Relaxed structures: In3Ga2Sn2

Films of In3Ga2Sn2 with (100) faces were cut to different thicknesses. Each has the bulk's composition, and bare surfaces. Indices refer to the conventional cell of the ordered crystal (C2/m). The in-plane lattice was held at the bulk's, and all atoms relaxed.

In3Ga2Sn2 (C2/m), relaxed in r2SCAN+SOC:
{"group": "C2/m", "cell": {"a": 10.237, "b": 5.212, "c": 6.428, "beta": 94.34}, "sites": [["Ga", "4i", 0.1214, 0, 0.4379], ["In", "2a", 0, 0, 0], ["In", "4i", 0.1948, 0.5, 0.1786], ["Sn", "4i", 0.1092, 0.5, 0.6992]]}

The (100) surface of In3Ga2Sn2 (C2/m), 5.1 Å film, relaxed in r2SCAN:
7
Lattice="5.2148 0 0 0 6.4301 0 0 0 17.0915" pbc="T T F"
In 0 5.279 6.896
Sn 0 2.108 7.256
Ga 2.607 3.531 7.263
In 2.607 6.176 8.546
Ga 2.607 2.39 9.828
Sn 0 3.813 9.836
In 0 0.643 10.195

The (100) surface of In3Ga2Sn2 (C2/m), 5.1 Å film, relaxed in PBEsol:
7
Lattice="5.0996 0 0 0 6.4025 0 0 0 17.0915" pbc="T T F"
In 0 5.183 6.835
Sn 0 1.995 7.325
Ga 2.55 3.513 7.253
In 2.55 6.149 8.546
Ga 2.55 2.383 9.839
Sn 0 3.901 9.766
In 0 0.713 10.256

The (100) surface of In3Ga2Sn2 (C2/m), 5.1 Å film, relaxed in r2SCAN+SOC:
7
Lattice="5.2122 0 0 0 6.4271 0 0 0 17.0915" pbc="T T F"
In 0 5.258 6.866
Sn 0 2.087 7.27
Ga 2.606 3.537 7.259
In 2.606 6.173 8.546
Ga 2.606 2.382 9.832
Sn 0 3.831 9.821
In 0 0.661 10.226

The (100) surface of In3Ga2Sn2 (C2/m), 10.2 Å film, relaxed in r2SCAN:
14
Lattice="5.2148 0 0 0 6.4301 0 0 0 22.1804" pbc="T T F"
In 0 4.921 6.539
Ga 2.607 3.315 7.249
Sn 0 1.634 7.524
In 2.607 6.079 8.38
Sn 0 4.01 9.601
Ga 2.607 2.227 9.74
In 0 0.641 10.614
In 2.607 5.026 11.567
Ga 0 3.44 12.441
Sn 2.607 1.657 12.579
In 0 6.018 13.8
Sn 2.607 4.033 14.656
Ga 0 2.352 14.931
In 2.607 0.746 15.642

The (100) surface of In3Ga2Sn2 (C2/m), 10.2 Å film, relaxed in r2SCAN+SOC:
14
Lattice="5.2122 0 0 0 6.4271 0 0 0 22.1804" pbc="T T F"
In 0 4.946 6.686
Ga 2.606 3.594 7.274
Sn 0 1.805 7.752
In 2.606 6.42 8.13
Ga 2.606 2.508 9.728
Sn 0 4.31 9.791
In 0 0.774 10.691
In 2.606 4.89 11.489
Sn 2.606 1.354 12.389
Ga 0 3.156 12.452
In 0 5.671 14.05
Sn 2.606 3.859 14.428
Ga 0 2.071 14.907
In 2.606 0.718 15.495

The (100) surface of In3Ga2Sn2 (C2/m), 15.3 Å film, relaxed in r2SCAN:
21
Lattice="5.2148 0 0 0 6.4301 0 0 0 27.2692" pbc="T T F"
In 0 4.81 6.582
Sn 0 1.633 7.293
Ga 2.607 3.245 7.373
In 2.607 6.223 8.168
Sn 0 3.881 9.603
Ga 2.607 2.292 9.9
In 0 0.595 10.361
In 2.607 5.02 11.397
Ga 0 3.277 12.436
Sn 2.607 1.475 12.646
In 0 5.921 13.635
Sn 2.607 3.938 14.624
Ga 0 2.136 14.834
In 2.607 0.393 15.872
In 0 4.818 16.908
Ga 2.607 3.121 17.369
Sn 0 1.532 17.667
In 2.607 5.62 19.101
Ga 2.607 2.168 19.896
Sn 0 3.779 19.976
In 0 0.603 20.687

The (100) surface of In3Ga2Sn2 (C2/m), 15.3 Å film, relaxed in PBEsol:
21
Lattice="5.0996 0 0 0 6.4025 0 0 0 27.2692" pbc="T T F"
In 0 4.695 6.553
Ga 2.55 3.139 7.342
Sn 0 1.503 7.401
In 2.55 6.035 8.266
Sn 0 3.876 9.566
Ga 2.55 2.201 9.882
In 0 0.575 10.471
In 2.55 4.929 11.421
Ga 0 3.218 12.39
Sn 2.55 1.445 12.674
In 0 5.896 13.635
Sn 2.55 3.944 14.595
Ga 0 2.172 14.88
In 2.55 0.46 15.848
In 0 4.814 16.799
Ga 2.55 3.189 17.387
Sn 0 1.514 17.704
In 2.55 5.757 19.003
Ga 2.55 2.25 19.927
Sn 0 3.887 19.869
In 0 0.694 20.717

The (100) surface of In3Ga2Sn2 (C2/m), 15.3 Å film, relaxed in r2SCAN+SOC:
21
Lattice="5.2122 0 0 0 6.4271 0 0 0 27.2692" pbc="T T F"
In 0 4.807 6.587
Sn 0 1.63 7.293
Ga 2.606 3.245 7.372
In 2.606 6.221 8.169
Sn 0 3.88 9.603
Ga 2.606 2.291 9.899
In 0 0.594 10.359
In 2.606 5.018 11.398
Ga 0 3.274 12.435
Sn 2.606 1.474 12.642
In 0 5.919 13.635
Sn 2.606 3.936 14.627
Ga 0 2.136 14.834
In 2.606 0.392 15.872
In 0 4.816 16.91
Ga 2.606 3.119 17.37
Sn 0 1.53 17.667
In 2.606 5.616 19.1
Ga 2.606 2.165 19.897
Sn 0 3.78 19.976
In 0 0.603 20.682
